Orthorhombic Tm2Ni3Ge5 from first principles

The starting structure is that of La2Ir3Ge5 (Ibam), with La replaced by Tm, and Ir replaced by Ni.

Method
VASP relaxed the atoms and the lattice in PBE, with PBE PAW potentials (Ni_pv, Ge_d, Tm_3), a 520 eV cutoff, Gaussian smearing of 0.1 eV and 5×5×5 k-points along the computed cell's own vectors. The spins are collinear and spin–orbit coupling is left out, so no moment has an orbital part. An atom's moment is the part within a sphere round it, so the atoms' moments needn't add up to the cell's.

Computing times, on virtual CPUs of a shared Intel Xeon server
Method | k-points | Work | Runs | Total CPU time
PBE (VASP) | 5×5×5 | 1 cell of 20 atoms, relaxed | 5 | 8 h
A total includes any relaxation, mostly from another method's geometry, and further runs for band edges, spin states, other properties or references, whose cells and meshes can differ.

The 4f electrons of Tm are frozen in the core, as in Tm³⁺, so no computed moment includes theirs. By Hund's rules the free ion has 7 μB, from spin and orbit together, and a crystal's field can lower that. The PBE formation energy is against the pure elements, each relaxed by the same method, and has no fitted corrections. In a test on known compounds, such values lay typically 0.05 eV per atom from measured enthalpies, and over 0.18 in one case of ten. It doesn't show whether the crystal is stable against other compounds.

Structure
The crystal is orthorhombic, Ibam (No. 72), with a = 9.740 Å, b = 11.496 Å, c = 5.859 Å. These and the sites are of the conventional cell, and the computed one has 20 atoms.

Element | Site | Position | Spin moment in PBE, without the 4f electrons of Tm (μB)
Ni | 8j | 0.3915, 0.3606, 0 | 0.00
Ni | 4b | 0, 1/2, 1/4 | 0.00
Ge | 8g | 0, 0.2727, 1/4 | 0.00
Ge | 4a | 0, 0, 1/4 | 0.00
Ge | 8j | 0.1624, 0.4038, 0 | 0.00
Tm | 8j | 0.2319, 0.1373, 0 | 0.00

Results
Property | Method and value
Net spin moment of the 20-atom cell, without the 4f electrons of Tm | PBE gives 0.00 μB
Formation energy | PBE gives −0.597 eV/atom
Volume | PBE gives 16.40 Å³ per atom

In PBE the state given has no atom with a moment of 0.1 μB or more, and no gap or one of under 0.1 eV. Its spins started with sizes of 1.5 μB on Ni. The crystal was first relaxed from a start with parallel spins, and two other patterns of signs were then tried at that geometry. Both ended with much the same moments as the first. An order that wasn't tried may lie lower. The relaxation kept the symmetry of the atoms and their starting spins. Any distortions of under 0.02 Å were then averaged out.